Relaxed structures: ScInN2

In ScInN2, every Sc atom was replaced by Al, Ga or Y. Each began in the structure of ScInN2, and the atoms and the lattice relaxed within its symmetry.

YInN2 (R-3m), relaxed in PBEsol (VASP):
{"group": "R-3m", "cell": {"a": 3.407, "c": 15.964}, "sites": [["In", "3b", 0, 0, 0.5], ["N", "6c", 0, 0, 0.2497], ["Y", "3a", 0, 0, 0]]}
